Computed properties of FePt2Hg (P4/mmm)

The starting structure is that of FePt (P4/mmm), with half of the Fe replaced by Hg in one ordered arrangement.

Structure relaxed by PBE in a DFT program. Also run on that structure: r2SCAN. Relaxed separately: the machine-learned potential SevenNet-0.

Computing times, on virtual CPUs of a shared Intel Xeon (Granite Rapids) server
Method | k-points | One run
PBE | 13×13×5 | 90 s on 1 CPU
r2SCAN | 13×13×5 | 80 s on 2 CPUs
SevenNet-0 | n/a | under 1 s on 1 CPU
One run is the wall time to compute the 4-atom cell from scratch, at fixed geometry with those k-points, plus any analysis of its bands, orbitals and charges, which differs between methods.

The density of states is a broadened average over interpolated bands, and can be 20% or more from the value at the Fermi level itself. Bulk FePt2Hg was computed with parallel spins. At its relaxed geometry under PBE, the lower of two antiparallel starts ends within 15 meV per magnetic atom, so the true order is left open.

Property | Method and value
Formation energy (eV/atom) | PBE gives −0.104, SevenNet-0 gives 0.023
Spin moment per atom (μB) | PBE gives 0.91, r2SCAN gives 1.00
Volume per atom (Å³) | PBE gives 16.10, SevenNet-0 gives 16.19
Bulk modulus (GPa) | PBE gives 159, SevenNet-0 gives 131
Density of states at E_F (states/eV per atom) | PBE gives 0.63, r2SCAN gives 0.54
Shear modulus (GPa) | PBE gives 42, SevenNet-0 gives 13
Debye temperature from elasticity (K) | PBE gives 211, SevenNet-0 gives 121
Highest phonon at Γ (cm⁻¹) | PBE gives 244, SevenNet-0 gives 208

It has no band gap in PBE, and the states at the Fermi level are mainly Fe d and Pt d.

At 0 K, PBE finds no imaginary vibration at the zone centre.

data_FePt2Hg
_symmetry_space_group_name_H-M 'P4/mmm'
_symmetry_Int_Tables_number 123
_cell_length_a 2.879
_cell_length_b 2.879
_cell_length_c 7.771
_cell_angle_alpha 90
_cell_angle_beta 90
_cell_angle_gamma 90
loop_
_atom_site_label
_atom_site_fract_x
_atom_site_fract_y
_atom_site_fract_z
Fe1 0 0 0.5
Pt1 0.5 0.5 0.2819
Hg1 0 0 0